Relaxed structures: VAu4

Films of VAu4 with (110) faces were cut to different thicknesses. Each has the bulk's composition, and bare surfaces. Indices refer to the conventional cell of the ordered crystal (I4/m). On the cubic axes of the simpler crystal in which V and Au aren't told apart, (110) is of the type {210}. The in-plane lattice was held at the bulk's, and all atoms relaxed.

VAu4 (I4/m), spin-polarized, relaxed in PBEsol (GPAW):
{"group": "I4/m", "cell": {"a": 6.435, "c": 3.996}, "sites": [["Au", "8h", 0.1034, 0.2947, 0.5], ["V", "2a", 0, 0, 0]]}

The (110) surface of VAu4 (I4/m), 4.5 Å film, spin-polarized, relaxed in PBEsol (GPAW):
5
Lattice="3.996 0 0 -1.998 4.5506 0 0 0 16.6056" pbc="T T F"
Au 1.998 3.829 6.628
Au 0 1.925 7.318
V 1.998 0 8.303
Au 1.998 2.625 9.288
Au 0 0.721 9.978

The (110) surface of VAu4 (I4/m), 9.0 Å film, spin-polarized, relaxed in PBEsol (GPAW):
10
Lattice="3.996 0 0 -1.998 4.5506 0 0 0 21.1306" pbc="T T F"
Au 1.998 3.836 6.577
Au 0 1.908 7.327
V 1.998 0.033 8.255
Au 1.998 2.711 9.182
Au 0 0.864 10.081
Au 0 3.686 11.05
Au 1.998 1.84 11.949
V 1.998 4.517 12.876
Au 0 2.642 13.804
Au 1.998 0.715 14.553

The (110) surface of VAu4 (I4/m), 13.6 Å film, spin-polarized, relaxed in PBEsol (GPAW):
15
Lattice="3.996 0 0 -1.998 4.5506 0 0 0 25.6556" pbc="T T F"
Au 1.998 3.827 6.562
Au 0 1.905 7.304
V 1.998 0.037 8.237
Au 1.998 2.715 9.167
Au 0 0.874 10.058
Au 0 3.684 11.009
Au 1.998 1.812 11.955
V 0 0 12.828
Au 0 2.739 13.701
Au 1.998 0.867 14.646
Au 1.998 3.677 15.598
Au 0 1.836 16.488
V 0 4.513 17.419
Au 1.998 2.646 18.351
Au 0 0.724 19.094
